Relaxed structures: YCr2AlO6

The Al and Cr atoms of YCr2AlO6 were arranged in different patterns on the sites that they share. All patterns used one cell of 20 atoms with 6 of these sites, and the atoms and the lattice relaxed.

YCr2AlO6 (R3), R3 order with 100% unlike pairs, spin-polarized, relaxed in HSE06:
{"group": "R3", "cell": {"a": 5.123, "c": 13.611}, "sites": [["Al", "3a", 0, 0, 0.4909], ["Cr", "3a", 0, 0, 0.2896], ["Cr", "3a", 0, 0, 0.7972], ["O", "9b", 0.0013, 0.3214, 0.8844], ["O", "9b", 0.0305, 0.6161, 0.06], ["Y", "3a", 0, 0, 0.0131]]}

YCr2AlO6 (R3), R3 order with 100% unlike pairs, spin-polarized, relaxed in PBEsol:
{"group": "R3", "cell": {"a": 5.115, "c": 13.558}, "sites": [["Al", "3a", 0, 0, 0.5088], ["Cr", "3a", 0, 0, 0.2034], ["Cr", "3a", 0, 0, 0.7111], ["O", "9b", 0.0145, 0.3456, 0.782], ["O", "9b", 0.0819, 0.7189, 0.2732], ["Y", "3a", 0, 0, 0.9871]]}

YCr2AlO6 (R3), R3 order with 100% unlike pairs, spin-polarized, relaxed in r2SCAN:
{"group": "R3", "cell": {"a": 5.134, "c": 13.627}, "sites": [["Al", "3a", 0, 0, 0.4909], ["Cr", "3a", 0, 0, 0.289], ["Cr", "3a", 0, 0, 0.797], ["O", "9b", 0.0005, 0.3216, 0.8844], ["O", "9b", 0.0305, 0.6154, 0.0601], ["Y", "3a", 0, 0, 0.0135]]}

YCr2AlO6 (R3), R3 order with 100% unlike pairs, spin-polarized, relaxed in r2SCAN+rVV10:
{"group": "R3", "cell": {"a": 5.126, "c": 13.571}, "sites": [["Al", "3a", 0, 0, 0.4911], ["Cr", "3a", 0, 0, 0.2889], ["Cr", "3a", 0, 0, 0.797], ["O", "9b", 0.0007, 0.3217, 0.8844], ["O", "9b", 0.0302, 0.6145, 0.0599], ["Y", "3a", 0, 0, 0.0142]]}

YCr2AlO6 (R3), R3 order with 62% unlike pairs, spin-polarized, not the ground state, relaxed in HSE06:
{"group": "R3", "cell": {"a": 5.134, "c": 26.996}, "sites": [["Al", "3a", 0, 0, 0.2533], ["Al", "3a", 0, 0, 0.8579], ["Cr", "3a", 0, 0, 0.102], ["Cr", "3a", 0, 0, 0.3545], ["Cr", "3a", 0, 0, 0.6001], ["Cr", "3a", 0, 0, 0.7566], ["O", "9b", 0.0008, 0.6529, 0.2233], ["O", "9b", 0.0101, 0.6465, 0.7245], ["O", "9b", 0.028, 0.4208, 0.4728], ["O", "9b", 0.029, 0.4157, 0.9688], ["Y", "3a", 0, 0, 0.4907], ["Y", "3a", 0, 0, 0.9926]]}

YCr2AlO6 (R3), R3 order with 62% unlike pairs, spin-polarized, not the ground state, relaxed in PBEsol:
{"group": "R3", "cell": {"a": 5.127, "c": 26.854}, "sites": [["Al", "3a", 0, 0, 0.253], ["Al", "3a", 0, 0, 0.8581], ["Cr", "3a", 0, 0, 0.1021], ["Cr", "3a", 0, 0, 0.355], ["Cr", "3a", 0, 0, 0.6004], ["Cr", "3a", 0, 0, 0.7564], ["O", "9b", 0.0023, 0.6533, 0.2231], ["O", "9b", 0.01, 0.6474, 0.7246], ["O", "9b", 0.0269, 0.4228, 0.4729], ["O", "9b", 0.0286, 0.4161, 0.9688], ["Y", "3a", 0, 0, 0.49], ["Y", "3a", 0, 0, 0.9925]]}

YCr2AlO6 (R3), R3 order with 62% unlike pairs, spin-polarized, not the ground state, relaxed in r2SCAN:
{"group": "R3", "cell": {"a": 5.146, "c": 26.989}, "sites": [["Al", "3a", 0, 0, 0.142], ["Al", "3a", 0, 0, 0.7469], ["Cr", "3a", 0, 0, 0.2436], ["Cr", "3a", 0, 0, 0.3999], ["Cr", "3a", 0, 0, 0.6453], ["Cr", "3a", 0, 0, 0.8978], ["O", "9b", 0.0004, 0.6532, 0.7767], ["O", "9b", 0.0301, 0.687, 0.6087], ["O", "9b", 0.0833, 0.3623, 0.3646], ["O", "9b", 0.0888, 0.3611, 0.8602], ["Y", "3a", 0, 0, 0.0079], ["Y", "3a", 0, 0, 0.5099]]}

YCr2AlO6 (R3), R3 order with 62% unlike pairs, spin-polarized, not the ground state, relaxed in r2SCAN+rVV10:
{"group": "R3", "cell": {"a": 5.137, "c": 26.873}, "sites": [["Al", "3a", 0, 0, 0.253], ["Al", "3a", 0, 0, 0.858], ["Cr", "3a", 0, 0, 0.1023], ["Cr", "3a", 0, 0, 0.3547], ["Cr", "3a", 0, 0, 0.6001], ["Cr", "3a", 0, 0, 0.7563], ["O", "9b", 0.0096, 0.6461, 0.7247], ["O", "9b", 0.014, 0.6803, 0.5566], ["O", "9b", 0.0276, 0.4228, 0.4732], ["O", "9b", 0.0287, 0.4171, 0.9689], ["Y", "3a", 0, 0, 0.4896], ["Y", "3a", 0, 0, 0.9917]]}

YCr2AlO6 (R3), R3 order with 50% unlike pairs, spin-polarized, not the ground state, relaxed in HSE06:
{"group": "R3", "cell": {"a": 5.133, "c": 26.895}, "sites": [["Al", "3a", 0, 0, 0.3568], ["Al", "3a", 0, 0, 0.6031], ["Cr", "3a", 0, 0, 0.099], ["Cr", "3a", 0, 0, 0.2562], ["Cr", "3a", 0, 0, 0.7538], ["Cr", "3a", 0, 0, 0.8559], ["O", "9b", 0.0034, 0.6369, 0.7221], ["O", "9b", 0.0145, 0.6407, 0.226], ["O", "9b", 0.0187, 0.4235, 0.9716], ["O", "9b", 0.0249, 0.4159, 0.4701], ["Y", "3a", 0, 0, 0.4931], ["Y", "3a", 0, 0, 0.9886]]}

YCr2AlO6 (R3), R3 order with 50% unlike pairs, spin-polarized, not the ground state, relaxed in PBEsol:
{"group": "R3", "cell": {"a": 5.128, "c": 26.725}, "sites": [["Al", "3a", 0, 0, 0.3567], ["Al", "3a", 0, 0, 0.603], ["Cr", "3a", 0, 0, 0.0994], ["Cr", "3a", 0, 0, 0.2558], ["Cr", "3a", 0, 0, 0.7537], ["Cr", "3a", 0, 0, 0.8561], ["O", "9b", 0.0045, 0.637, 0.7223], ["O", "9b", 0.0148, 0.6422, 0.2258], ["O", "9b", 0.0186, 0.4246, 0.972], ["O", "9b", 0.025, 0.4175, 0.4701], ["Y", "3a", 0, 0, 0.492], ["Y", "3a", 0, 0, 0.9884]]}

YCr2AlO6 (R3), R3 order with 50% unlike pairs, spin-polarized, not the ground state, relaxed in r2SCAN:
{"group": "R3", "cell": {"a": 5.146, "c": 26.858}, "sites": [["Al", "3a", 0, 0, 0.3968], ["Al", "3a", 0, 0, 0.6434], ["Cr", "3a", 0, 0, 0.1439], ["Cr", "3a", 0, 0, 0.2463], ["Cr", "3a", 0, 0, 0.7441], ["Cr", "3a", 0, 0, 0.901], ["O", "9b", 0.0336, 0.6979, 0.6112], ["O", "9b", 0.0415, 0.6932, 0.1072], ["O", "9b", 0.0839, 0.3575, 0.8631], ["O", "9b", 0.0913, 0.3515, 0.3615], ["Y", "3a", 0, 0, 0.012], ["Y", "3a", 0, 0, 0.5078]]}

YCr2AlO6 (R3), R3 order with 50% unlike pairs, spin-polarized, not the ground state, relaxed in r2SCAN+rVV10:
{"group": "R3", "cell": {"a": 5.137, "c": 26.735}, "sites": [["Al", "3a", 0, 0, 0.3566], ["Al", "3a", 0, 0, 0.6032], ["Cr", "3a", 0, 0, 0.0991], ["Cr", "3a", 0, 0, 0.2557], ["Cr", "3a", 0, 0, 0.7535], ["Cr", "3a", 0, 0, 0.8562], ["O", "9b", 0.0021, 0.6352, 0.7222], ["O", "9b", 0.015, 0.6399, 0.2262], ["O", "9b", 0.018, 0.4251, 0.972], ["O", "9b", 0.0239, 0.4179, 0.4704], ["Y", "3a", 0, 0, 0.4917], ["Y", "3a", 0, 0, 0.9876]]}

YCr2AlO6 (R3), R3 order with 12% unlike pairs, spin-polarized, not the ground state, relaxed in HSE06:
{"group": "R3", "cell": {"a": 5.116, "c": 27.226}, "sites": [["Al", "3a", 0, 0, 0.2545], ["Al", "3a", 0, 0, 0.6027], ["Cr", "3a", 0, 0, 0.1003], ["Cr", "3a", 0, 0, 0.3541], ["Cr", "3a", 0, 0, 0.7552], ["Cr", "3a", 0, 0, 0.8564], ["O", "9b", 0.005, 0.6886, 0.5588], ["O", "9b", 0.0131, 0.6498, 0.7232], ["O", "9b", 0.0196, 0.4176, 0.9692], ["O", "9b", 0.0256, 0.4141, 0.4712], ["Y", "3a", 0, 0, 0.4942], ["Y", "3a", 0, 0, 0.9913]]}

YCr2AlO6 (R3), R3 order with 12% unlike pairs, spin-polarized, not the ground state, relaxed in PBEsol:
{"group": "R3", "cell": {"a": 5.109, "c": 27.102}, "sites": [["Al", "3a", 0, 0, 0.3973], ["Al", "3a", 0, 0, 0.7455], ["Cr", "3a", 0, 0, 0.1436], ["Cr", "3a", 0, 0, 0.2449], ["Cr", "3a", 0, 0, 0.6453], ["Cr", "3a", 0, 0, 0.8993], ["O", "9b", 0.0226, 0.672, 0.1081], ["O", "9b", 0.0292, 0.6829, 0.6101], ["O", "9b", 0.0824, 0.3586, 0.8623], ["O", "9b", 0.0849, 0.3529, 0.3639], ["Y", "3a", 0, 0, 0.0087], ["Y", "3a", 0, 0, 0.5064]]}

YCr2AlO6 (R3), R3 order with 12% unlike pairs, spin-polarized, not the ground state, relaxed in r2SCAN:
{"group": "R3", "cell": {"a": 5.127, "c": 27.25}, "sites": [["Al", "3a", 0, 0, 0.3973], ["Al", "3a", 0, 0, 0.7454], ["Cr", "3a", 0, 0, 0.1434], ["Cr", "3a", 0, 0, 0.2448], ["Cr", "3a", 0, 0, 0.6457], ["Cr", "3a", 0, 0, 0.8996], ["O", "9b", 0.0218, 0.6711, 0.1078], ["O", "9b", 0.0295, 0.6835, 0.6102], ["O", "9b", 0.0818, 0.3582, 0.862], ["O", "9b", 0.0848, 0.3524, 0.3642], ["Y", "3a", 0, 0, 0.0091], ["Y", "3a", 0, 0, 0.5063]]}

YCr2AlO6 (R3), R3 order with 12% unlike pairs, spin-polarized, not the ground state, relaxed in r2SCAN+rVV10:
{"group": "R3", "cell": {"a": 5.118, "c": 27.135}, "sites": [["Al", "3a", 0, 0, 0.2544], ["Al", "3a", 0, 0, 0.6026], ["Cr", "3a", 0, 0, 0.1005], ["Cr", "3a", 0, 0, 0.3543], ["Cr", "3a", 0, 0, 0.7551], ["Cr", "3a", 0, 0, 0.8567], ["O", "9b", 0.0045, 0.6887, 0.5588], ["O", "9b", 0.0124, 0.6496, 0.7233], ["O", "9b", 0.0188, 0.4186, 0.9693], ["O", "9b", 0.0245, 0.416, 0.4715], ["Y", "3a", 0, 0, 0.4932], ["Y", "3a", 0, 0, 0.9906]]}
